Relaxed structures: Cu3Sn

Films of Cu3Sn with (100) faces were cut to different thicknesses. Each has the bulk's composition, and bare surfaces. The in-plane lattice was held at the bulk's, and all atoms relaxed.

Cu3Sn (Pmmn), relaxed in LDA (VASP):
{"group": "Pmmn", "origin": 2, "cell": {"a": 4.208, "b": 5.386, "c": 4.734}, "sites": [["Cu", "2b", 0.25, 0.75, 0.2965], ["Cu", "4e", 0.25, 0.0036, 0.8459], ["Sn", "2a", 0.25, 0.25, 0.3446]]}

The (100) surface of Cu3Sn (Pmmn), 4.2 Å film, relaxed in LDA (VASP):
8
Lattice="5.3864 0 0 0 4.7339 0 0 0 15.1041" pbc="T T F"
Sn 0 3.159 6.246
Cu 1.408 0.781 6.59
Cu 3.979 0.781 6.59
Cu 2.693 3.166 6.58
Cu 0 1.568 8.524
Cu 1.286 3.953 8.515
Cu 4.101 3.953 8.515
Sn 2.693 1.575 8.859

The (100) surface of Cu3Sn (Pmmn), 6.3 Å film, relaxed in LDA (VASP):
12
Lattice="5.3864 0 0 0 4.7339 0 0 0 17.2083" pbc="T T F"
Sn 0 3.089 6.263
Cu 1.304 0.721 6.56
Cu 4.083 0.721 6.56
Cu 2.693 3.336 6.583
Cu 0 1.568 8.604
Sn 2.693 1.603 8.604
Cu 1.244 3.961 8.604
Cu 4.142 3.961 8.604
Cu 1.304 0.721 10.648
Cu 4.083 0.721 10.648
Cu 2.693 3.336 10.625
Sn 0 3.089 10.946

The (100) surface of Cu3Sn (Pmmn), 8.4 Å film, relaxed in LDA (VASP):
16
Lattice="5.3864 0 0 0 4.7339 0 0 0 19.3124" pbc="T T F"
Sn 0 3.11 6.302
Cu 1.281 0.728 6.546
Cu 4.105 0.728 6.546
Cu 2.693 3.387 6.583
Sn 2.693 1.615 8.525
Cu 0 1.498 8.636
Cu 1.281 3.974 8.627
Cu 4.106 3.974 8.627
Cu 1.413 0.76 10.685
Cu 3.974 0.76 10.685
Cu 2.693 3.236 10.676
Sn 0 3.119 10.787
Cu 0 1.347 12.73
Cu 1.412 4.005 12.767
Cu 3.975 4.005 12.767
Sn 2.693 1.624 13.01
